Pb2Hg5SeTe6 (R3m)

This crystal was modelled from Sn2Ge5SeTe6 (R3m; itself made from GeTe by substitution) by replacing Sn by Pb, then replacing Ge by Hg.

Method
Structure relaxed by PBEsol in the program VASP. Relaxed separately: the machine-learned potential MACE-MPA-0.

Computing times, on virtual CPUs of a shared Intel Xeon server
Method | k-points | One run
PBEsol (VASP) | 9×9×9 | 5.4 min on 16 CPUs
r2SCAN (VASP) | 9×9×9 | 11 min on 16 CPUs
MACE-MPA-0 | n/a | under 1 s on 1 CPU
One run is the wall time to compute the 14-atom cell from scratch, at fixed geometry with those k-points, plus any analysis of its bands, orbitals and charges, which differs between methods.

A machine-learned potential finds that this structure, once disturbed, distorts and gains at least 70 meV per atom. The density of states is a broadened average over interpolated bands, and can be 20% or more from the value at the Fermi level itself.

Structure
data_Pb2Hg5SeTe6
_symmetry_space_group_name_H-M 'R3m'
_symmetry_Int_Tables_number 160
_cell_length_a 4.294
_cell_length_b 4.294
_cell_length_c 74.014
_cell_angle_alpha 90
_cell_angle_beta 90
_cell_angle_gamma 120
loop_
_atom_site_label
_atom_site_fract_x
_atom_site_fract_y
_atom_site_fract_z
Hg1 0 0 0.002
Hg2 0 0 0.7152
Hg3 0 0 0.4282
Hg4 0 0 0.1408
Hg5 0 0 0.2891
Se1 0 0 0.4955
Pb1 0 0 0.8516
Pb2 0 0 0.5723
Te1 0 0 0.3585
Te2 0 0 0.0718
Te3 0 0 0.785
Te4 0 0 0.2124
Te5 0 0 0.9323
Te6 0 0 0.6452

Properties
Property | PBEsol | MACE-MPA-0
Formation energy (eV/atom) | −0.151 | −0.154
Volume per atom (Å³) | 28.14 | 30.33
Density of states within 0.4 eV of E_F (states/eV per atom) | 0.42 | n/a

It has no band gap in PBEsol, and the states at the Fermi level are mainly Te p.

Stability
At 0 K, MACE-MPA-0 finds it unstable, with imaginary vibration at the zone centre (down to 51i cm⁻¹).